Relaxed structures: AuAg

One point defect at a time was put into AuAg: Ag vacancy; Au-on-Ag antisite. The perfect cell has 32 atoms. Its lattice was held, and the atoms relaxed.

A neutral Ag vacancy in AuAg (R-3m), 32-atom cell, relaxed in PBE (VASP):
{"group": "R-3m", "cell": {"a": 11.686, "c": 14.465}, "sites": [["Ag", "9e", 0, 0.5, 0], ["Ag", "18f", 0, 0.2463, 0], ["Ag", "18h", 0.0837, 0.1674, 0.6667], ["Au", "3b", 0, 0, 0.5], ["Au", "9d", 0, 0.5, 0.5], ["Au", "18g", 0, 0.2511, 0.5], ["Au", "18h", 0.0821, 0.1643, 0.1651]]}

A neutral Au-on-Ag antisite in AuAg (R-3m), 32-atom cell, relaxed in PBE (VASP):
{"group": "R-3m", "cell": {"a": 11.686, "c": 14.465}, "sites": [["Ag", "9e", 0, 0.5, 0], ["Ag", "18f", 0, 0.2499, 0], ["Ag", "18h", 0.0834, 0.1668, 0.6666], ["Au", "3a", 0, 0, 0], ["Au", "3b", 0, 0, 0.5], ["Au", "9d", 0, 0.5, 0.5], ["Au", "18g", 0, 0.2501, 0.5], ["Au", "18h", 0.0834, 0.1669, 0.1672]]}
